Relaxed structures: Nb2VN3

In Nb2VN3, every Nb atom was replaced by Mo, Ta or W. Each began in the structure of Nb2VN3, and the atoms and the lattice relaxed within its symmetry.

W2VN3 (Pmn21), held on the lattice of Nb2VN3, relaxed in PBE (VASP):
{"group": "Pmn2_1", "cell": {"a": 2.907, "b": 8.424, "c": 5.011}, "sites": [["N", "2a", 0, 0.1708, 0.6653], ["N", "2a", 0, 0.4987, 0.666], ["N", "2a", 0, 0.8318, 0.667], ["V", "2a", 0, 0.335, 0.3366], ["W", "2a", 0, 0.0037, 0.3331], ["W", "2a", 0, 0.6626, 0.3321]]}
